GeBi2Sb2S7 (P-3m1)

This crystal was modelled from GeBi2Sb2Te7 (P-3m1; itself made from GeBi4Te7 by substitution) by replacing Te by S.

We optimised the atoms and lattice with plane-wave rev-vdW-DF2 in VASP, keeping the symmetry. We then ran the hybrid HSE06@PBE (GPAW) and GLLB-SC (GPAW) on the result.

Computing times, on virtual CPUs of a shared server
Method | k-points | One run
rev-vdW-DF2 (VASP) | 8×8×1 | not given
GLLB-SC (GPAW) | 8×8×1 | 89 s on 2 CPUs
HSE06@PBE (GPAW) | 4×4×1 | 70 s on 4 CPUs
One run is the wall time to compute the 12-atom cell from scratch, at fixed geometry with those k-points, plus any analysis of its bands, orbitals and charges, which differs between methods.

The HSE06@PBE k-mesh misses a band edge, which was reached by a step of 0.13 eV along the rev-vdW-DF2 bands. Spin-orbit coupling is left out of the properties listed below, though the crystal holds Bi. The formation energy's elemental references include the S8 molecule.

The crystal is trigonal (P-3m1). Its primitive cell in POSCAR format:
GeBi2Sb2S7
1.0
-1.974 -3.419 0
3.9479 0 0
0 0 21.5887
Ge Sb S Bi
1 2 7 2
Direct
0 0 0
0.3333 0.6667 0.8457
0.6667 0.3333 0.1543
0.6667 0.3333 0.9297
0 0 0.5
0 0 0.78
0 0 0.22
0.3333 0.6667 0.0703
0.3333 0.6667 0.3425
0.6667 0.3333 0.6575
0.6667 0.3333 0.412
0.3333 0.6667 0.588

Property | rev-vdW-DF2 | HSE06@PBE | GLLB-SC
Band gap (eV) | 0.43 | 0.86 | 0.97
Formation energy (eV/atom) | −0.399 | n/a | n/a
Volume per atom (Å³) | 24.28 | n/a | n/a
Harmonic-mean electron mass (m_e) | 0.226 | n/a | 0.269
Harmonic-mean hole mass (m_e) | 0.40 | n/a | 0.44

In rev-vdW-DF2 the gap is direct; the valence edge is mainly S p; the conduction edge is mainly Sb p, S s and Ge p. LDA in the program GPAW disagrees on the band gap, giving 0.12 eV.